Monoclinic Sc6AlN7 from first principles

The starting structure is that of ScN (Fm-3m), with 1/7 of the Sc replaced by Al in one ordered arrangement.

The geometry is from PBEsol (420 eV cutoff) under symmetry constraints. Single-point runs followed with the hybrid HSE06. Values from the machine-learned potential SevenNet-0 and r2SCAN+rVV10 follow a separate relaxation.

Computing times, on virtual CPUs of a shared Intel Xeon (Granite Rapids) server
Method | k-points | One run
PBEsol | 8×8×4 | 2.4 min on 1 CPU
r2SCAN+rVV10 | 8×8×4 | 82 s on 1 CPU
HSE06 | 5×5×2 | 7.5 min on 1 CPU
SevenNet-0 | n/a | under 1 s on 1 CPU
One run is the wall time to compute the 14-atom cell from scratch, at fixed geometry with those k-points, plus any analysis of its bands, orbitals and charges, which differs between methods.

The HSE06 k-mesh misses a band edge, which was reached by a step of 0.09 eV along the PBEsol bands.

data_Sc6AlN7
_symmetry_space_group_name_H-M 'C2/m'
_symmetry_Int_Tables_number 12
_cell_length_a 13.645
_cell_length_b 3.122
_cell_length_c 7.646
_cell_angle_alpha 90
_cell_angle_beta 112.19
_cell_angle_gamma 90
loop_
_atom_site_label
_atom_site_fract_x
_atom_site_fract_y
_atom_site_fract_z
N1 0.8598 0 0.0692
N2 0.5671 0 0.2008
N3 0.2858 0 0.3586
N4 0 0 0.5
Al1 0 0 0
Sc1 0.7127 0 0.1413
Sc2 0.4288 0 0.2825
Sc3 0.1415 0 0.4243

Sc has 6 N at 2.19 to 2.27 Å; Al has 6 N at 2.14 to 2.17 Å.

At 0 K, PBEsol finds no imaginary vibration at the zone centre.

Property | PBEsol | HSE06 | SevenNet-0 | r2SCAN+rVV10
Band gap (eV) | 0.04 | 1.11 | n/a | 0.50
Formation energy (eV/atom) | −1.920 | n/a | −1.823 | −2.110
Volume per atom (Å³) | 10.77 | n/a | 11.05 | 10.91
Bulk modulus (GPa) | 216 | n/a | 196 | n/a
Harmonic-mean hole mass (m_e) | n/a | n/a | n/a | 0.38
Shear modulus (GPa) | 162 | n/a | 107 | n/a